Relaxed structures: TlAlF4

In TlAlF4, a fraction x of the Al atoms was replaced by Sc. Every composition used one cell of 12 atoms with 2 of these sites, and the atoms and the lattice relaxed.

TlAlF4 (P4/mmm), relaxed in r2SCAN (VASP):
{"group": "P4/mmm", "cell": {"a": 3.638, "c": 6.315}, "sites": [["Al", "1a", 0, 0, 0], ["F", "2f", 0, 0.5, 0], ["F", "2g", 0, 0, 0.281], ["Tl", "1d", 0.5, 0.5, 0.5]]}

TlAlF4 (P4/mmm), relaxed in PBEsol (Quantum ESPRESSO):
{"group": "P4/mmm", "cell": {"a": 3.641, "c": 6.319}, "sites": [["Al", "1a", 0, 0, 0], ["F", "2f", 0, 0.5, 0], ["F", "2g", 0, 0, 0.2817], ["Tl", "1d", 0.5, 0.5, 0.5]]}

Tl2ScAlF8 (I4/mmm), unstable to distortion according to a learned potential, relaxed in PBEsol (Quantum ESPRESSO):
{"group": "I4/mmm", "cell": {"a": 5.388, "c": 12.918}, "sites": [["Al", "2b", 0, 0, 0.5], ["F", "4e", 0, 0, 0.1534], ["F", "4e", 0, 0, 0.3619], ["F", "8h", 0.2378, 0.2378, 0.5], ["Sc", "2a", 0, 0, 0], ["Tl", "4d", 0, 0.5, 0.25]]}

TlScF4 (P4/mmm), relaxed in r2SCAN (VASP):
{"group": "P4/mmm", "cell": {"a": 4.016, "c": 6.637}, "sites": [["F", "2f", 0, 0.5, 0], ["F", "2g", 0, 0, 0.3001], ["Sc", "1a", 0, 0, 0], ["Tl", "1d", 0.5, 0.5, 0.5]]}
